Relaxed structures: PdGeBi

Films of PdGeBi were cut with (001) or (100) faces. Each has the bulk's composition, and bare surfaces. Indices refer to the conventional cell of the ordered crystal (C2/m). The in-plane lattice was held at the bulk's, and all atoms relaxed.

The (001) surface of PdGeBi (C2/m), 15.0 Å film, relaxed in r2SCAN:
12
Lattice="4.0062 0 0 -2.0031 4.3893 0 0 0 25.9632" pbc="T T F"
Bi 0 1.329 6.522
Pd 2.003 3.067 7.431
Ge 0 3.675 8.798
Ge 2.003 1.692 9.555
Pd 0 2.366 10.958
Bi 2.003 4.087 11.976
Bi 0 2.2 13.988
Pd 2.003 3.921 15.005
Ge 2.003 0.205 16.408
Ge 2.003 2.611 17.165
Pd 0 3.22 18.532
Bi 0 0.568 19.441

The (001) surface of PdGeBi (C2/m), 15.0 Å film, relaxed in PBEsol:
12
Lattice="3.9513 0 0 -1.9757 4.42 0 0 0 25.9632" pbc="T T F"
Bi 0 1.254 6.638
Pd 1.976 3.033 7.487
Ge 0 3.682 8.862
Ge 1.976 1.662 9.612
Pd 0 2.36 11.009
Bi 1.976 4.122 11.979
Bi 0 2.208 13.984
Pd 1.976 3.97 14.954
Ge 1.976 0.249 16.351
Ge 1.976 2.648 17.101
Pd 0 3.297 18.476
Bi 0 0.656 19.325
